Relaxed structures: SnPb2CGe2

In SnPb2CGe2, every Sn atom was replaced by Zr, Nb or Ta. Each began in the structure of SnPb2CGe2, and the atoms and the lattice relaxed within its symmetry.

SnPb2CGe2 (I-4m2), relaxed in optB88-vdW (VASP):
{"group": "I-4m2", "cell": {"a": 4.217, "c": 18.378}, "sites": [["C", "2d", 0, 0.5, 0.75], ["Ge", "4f", 0, 0.5, 0.0873], ["Pb", "4e", 0, 0, 0.1828], ["Sn", "2b", 0, 0, 0.5]]}

SnPb2CGe2 (I-4m2), relaxed in GAM (VASP):
{"group": "I-4m2", "cell": {"a": 4.312, "c": 18.874}, "sites": [["C", "2d", 0, 0.5, 0.75], ["Ge", "4f", 0, 0.5, 0.0866], ["Pb", "4e", 0, 0, 0.1828], ["Sn", "2b", 0, 0, 0.5]]}

ZrPb2CGe2 (I-4m2), unstable to distortion according to a learned potential, relaxed in GAM (VASP):
{"group": "I-4m2", "cell": {"a": 3.492, "c": 24.934}, "sites": [["C", "2d", 0, 0.5, 0.75], ["Ge", "4f", 0, 0.5, 0.0887], ["Pb", "4e", 0, 0, 0.1907], ["Zr", "2b", 0, 0, 0.5]]}

ZrPb2CGe2 (I-4m2), unstable to distortion according to a learned potential, relaxed in r2SCAN (our DFT code):
{"group": "I-4m2", "cell": {"a": 3.467, "c": 23.601}, "sites": [["C", "2d", 0, 0.5, 0.75], ["Ge", "4f", 0, 0.5, 0.0907], ["Pb", "4e", 0, 0, 0.1885], ["Zr", "2b", 0, 0, 0.5]]}

ZrPb2CGe2 (I-4m2), unstable to distortion according to a learned potential, relaxed in HSE06 (our DFT code):
{"group": "I-4m2", "cell": {"a": 3.44, "c": 23.604}, "sites": [["C", "2d", 0, 0.5, 0.75], ["Ge", "4f", 0, 0.5, 0.0912], ["Pb", "4e", 0, 0, 0.189], ["Zr", "2b", 0, 0, 0.5]]}

NbPb2CGe2 (I-4m2), unstable to distortion according to a learned potential, relaxed in GAM (VASP):
{"group": "I-4m2", "cell": {"a": 3.544, "c": 23.896}, "sites": [["C", "2d", 0, 0.5, 0.75], ["Ge", "4f", 0, 0.5, 0.0815], ["Nb", "2b", 0, 0, 0.5], ["Pb", "4e", 0, 0, 0.1886]]}

NbPb2CGe2 (I-4m2), unstable to distortion according to a learned potential, relaxed in HSE06 (our DFT code):
{"group": "I-4m2", "cell": {"a": 3.554, "c": 22.165}, "sites": [["C", "2d", 0, 0.5, 0.75], ["Ge", "4f", 0, 0.5, 0.0828], ["Nb", "2b", 0, 0, 0.5], ["Pb", "4e", 0, 0, 0.1865]]}

TaPb2CGe2 (I-4m2), unstable to distortion according to a learned potential, relaxed in optB88-vdW (VASP):
{"group": "I-4m2", "cell": {"a": 3.49, "c": 23.252}, "sites": [["C", "2d", 0, 0.5, 0.75], ["Ge", "4f", 0, 0.5, 0.0827], ["Pb", "4e", 0, 0, 0.1866], ["Ta", "2b", 0, 0, 0.5]]}

TaPb2CGe2 (I-4m2), unstable to distortion according to a learned potential, relaxed in GAM (VASP):
{"group": "I-4m2", "cell": {"a": 3.512, "c": 24.122}, "sites": [["C", "2d", 0, 0.5, 0.75], ["Ge", "4f", 0, 0.5, 0.0812], ["Pb", "4e", 0, 0, 0.1888], ["Ta", "2b", 0, 0, 0.5]]}

TaPb2CGe2 (I-4m2), unstable to distortion according to a learned potential, relaxed in r2SCAN (our DFT code):
{"group": "I-4m2", "cell": {"a": 3.487, "c": 22.715}, "sites": [["C", "2d", 0, 0.5, 0.75], ["Ge", "4f", 0, 0.5, 0.0836], ["Pb", "4e", 0, 0, 0.1863], ["Ta", "2b", 0, 0, 0.5]]}

TaPb2CGe2 (I-4m2), unstable to distortion according to a learned potential, relaxed in HSE06 (our DFT code):
{"group": "I-4m2", "cell": {"a": 3.47, "c": 22.65}, "sites": [["C", "2d", 0, 0.5, 0.75], ["Ge", "4f", 0, 0.5, 0.0843], ["Pb", "4e", 0, 0, 0.1868], ["Ta", "2b", 0, 0, 0.5]]}
